Trigonal ZrMoS4 from first principles

This crystal was derived from ZrSnS4 (P3m1; itself made from SnS2 by substitution) by replacing Sn by Mo.

The geometry is from rev-vdW-DF2 (VASP, 450 eV cutoff) under symmetry constraints.

Computing times, on virtual CPUs of a shared server
Method | k-points | One run
rev-vdW-DF2 (VASP) | 11×11×2 | 3.3 min on 6 CPUs
One run is the wall time to compute the 12-atom cell from scratch, at fixed geometry with those k-points, plus any analysis of its bands, orbitals and charges, which differs between methods.

A machine-learned potential finds that this structure, once disturbed, distorts and gains at least 68 meV per atom. The density of states is a broadened average over interpolated bands, and can be 20% or more from the value at the Fermi level itself. The formation energy's elemental references include the S8 molecule.

The crystal is trigonal, P3m1 (No. 156), with a = 3.448 Å, c = 23.433 Å. Its sites are S 1b (1/3, 2/3, 0.6296), 1c (2/3, 1/3, 0.8717), 1a (0, 0, 0.9956), 1a (0, 0, 0.7534), 1b (1/3, 2/3, 0.1173), 1c (2/3, 1/3, 0.3749), 1a (0, 0, 0.5077), 1a (0, 0, 0.2501); Zr 1c (2/3, 1/3, 0.1837), 1b (1/3, 2/3, 0.4410); Mo 1c (2/3, 1/3, 0.6914), 1b (1/3, 2/3, 0.9337).

Property | rev-vdW-DF2
Formation energy (eV/atom) | −1.141
Volume per atom (Å³) | 20.11
Density of states within 0.4 eV of E_F (states/eV per atom) | 0.38

It has no band gap in rev-vdW-DF2, and the states at the Fermi level are mainly Mo d and S p.